Trigonal Sc4Pt2AuAg from first principles

The starting structure is a calculated one from the Alexandria database (agm004789978).

How was it computed?
Structure relaxed by r2SCAN in our DFT code. Also run on that structure: the hybrid HSE06 (our DFT code). Relaxed separately: PBEsol (our DFT code) and the machine-learned potential MACE-MPA-0.

Computing times, on virtual CPUs of a shared AMD EPYC server
Method | k-points | One run
r2SCAN (our DFT code) | 9×9×9 | 84 s on 1 CPU
r2SCAN (VASP) | 9×9×9 | not given
PBEsol (our DFT code) | 9×9×9 | 52 s on 1 CPU
r2SCAN+SOC (our DFT code) | 9×9×9 | 99 s on 2 CPUs
HSE06 (our DFT code) | 9×9×9 | 54 s on 16 CPUs
HISS (our DFT code) | 9×9×9 | 43 s on 16 CPUs
MACE-MPA-0 | n/a | under 1 s on 1 CPU
One run is the wall time to compute the 8-atom cell from scratch, at fixed geometry with those k-points, plus any analysis of its bands, orbitals and charges, which differs between methods.

HSE06 tends to make a metal's bands too wide and its moments too large, so a GGA is often nearer to measurement. The density of states is a broadened average over interpolated bands, and can be 20% or more from the value at the Fermi level itself.

What does the calculation predict?
Formation energy (eV/atom): r2SCAN gives −0.969, PBEsol gives −0.899, MACE-MPA-0 gives −0.897
Volume per atom (Å³): r2SCAN gives 18.57, PBEsol gives 18.12, MACE-MPA-0 gives 18.85
Bulk modulus (GPa): PBEsol gives 127, MACE-MPA-0 gives 100
Density of states at E_F (states/eV per atom): r2SCAN gives 0.63, HSE06 gives 0.49, PBEsol gives 0.73
Shear modulus (GPa): PBEsol gives 37, MACE-MPA-0 gives 35
Debye temperature from elasticity (K): PBEsol gives 245, MACE-MPA-0 gives 241
Highest phonon at Γ (cm⁻¹): PBEsol gives 239, MACE-MPA-0 gives 191

It has no band gap in r2SCAN. It has none in HSE06 or HISS either.

What is known of its stability?
At 0 K, PBEsol finds no imaginary vibration at the zone centre, though MACE-MPA-0 finds a vibration that is very soft or unstable.

Where are the atoms?
The crystal is trigonal (R-3m). Its primitive cell in fractional coordinates:
a, b, c = 4.711, 4.711, 8.193 Å; α, β, γ = 106.71°, 106.71°, 60°
Sc 0.1258 0.1258 0.3774
Sc 0.8742 0.8742 0.6226
Sc 0.3761 0.3761 0.1282
Sc 0.6239 0.6239 0.8718
Ag 0 0 0
Pt 0.2542 0.2542 0.7625
Pt 0.7458 0.7458 0.2375
Au 0.5 0.5 0.5